Hexagonal PbHgSe2 from first principles

This crystal was derived from PbCdSe2 (P-6m2; itself made from InSe by substitution) by replacing Cd by Hg.

How was it computed?
VASP relaxed the cell in PBE+D3(BJ), with PBE PAW potentials (Se, Hg, Pb_d), a 450 eV cutoff, Gaussian smearing of 0.1 eV.

Computing times, on virtual CPUs of a shared server
Method | k-points | One run
PBE+D3(BJ) (VASP) | 10×10×2 | 3.6 min on 1 CPU
r2SCAN+rVV10 (VASP) | 10×10×2 | 10 min on 2 CPUs
One run is the wall time to compute the 8-atom cell from scratch, at fixed geometry with those k-points, plus any analysis of its bands, orbitals and charges, which differs between methods.

A machine-learned potential finds that this structure, once disturbed, distorts and gains at least 107 meV per atom.

Where are the atoms?
The crystal is hexagonal (P-6m2). Its primitive cell in fractional coordinates:
a, b, c = 4.332, 4.332, 16.622 Å; α, β, γ = 90°, 90°, 120°
Se 0 0 0.3671
Se 0.3333 0.6667 0.8042
Se 0.3333 0.6667 0.1958
Se 0 0 0.6329
Hg 0.3333 0.6667 0.5938
Hg 0.3333 0.6667 0.4062
Pb 0 0 0.1122
Pb 0 0 0.8878

Hg has 3 Se at 2.58 Å; Pb has 3 Se at 2.86 Å.

What does the calculation predict?
Property | PBE+D3(BJ)
Formation energy (eV/atom) | −0.110
Volume per atom (Å³) | 33.77

It has no band gap in PBE+D3(BJ).